Relaxed structures: GaIn2BP4

Shear strain was applied to GaIn2BP4 between [010] and [001]. The strain is the decrease of the right angle between them, in hundredths of a radian. Indices refer to the conventional cell of the ordered crystal (Pm). Only the atoms relaxed in the strained cells.

GaIn2BP4 (Pm), +1.5% shear strain between [010] and [001], relaxed in PBE:
8
Lattice="-0.0001 -0.0121 6.4721 -3.8607 -0.029 0 -0.0504 -6.717 0.0002" pbc="T T T"
P -3.901 -5.888 0.636
P -1.956 -2.048 0.614
In -0.048 -5.704 3.181
In -1.935 -2.148 3.191
P -1.985 -4.463 4.071
P -3.868 -1.171 4.448
Ga -1.97 -4.541 6.422
B -3.843 -1.103 6.433

GaIn2BP4 (Pm), +3% shear strain between [010] and [001], relaxed in PBE:
8
Lattice="-0.0002 -0.0121 6.4721 -3.8607 -0.0579 0 -0.1008 -6.717 0.0002" pbc="T T T"
P -3.941 -5.916 0.636
P -1.981 -2.065 0.614
In -0.095 -5.705 3.18
In -1.94 -2.164 3.191
P -2.039 -4.478 4.07
P -3.876 -1.2 4.449
Ga -2.01 -4.554 6.422
B -3.825 -1.129 6.432

GaIn2BP4 (Pm), +4.5% shear strain between [010] and [001], relaxed in PBE:
8
Lattice="-0.0003 -0.0121 6.4721 -3.8607 -0.0869 0 -0.1512 -6.717 0.0002" pbc="T T T"
P -3.98 -5.944 0.636
P -2.004 -2.084 0.615
In -0.141 -5.707 3.18
In -1.947 -2.181 3.192
P -2.093 -4.493 4.07
P -0.026 -1.142 4.451
Ga -2.05 -4.566 6.421
B -3.808 -1.152 6.431
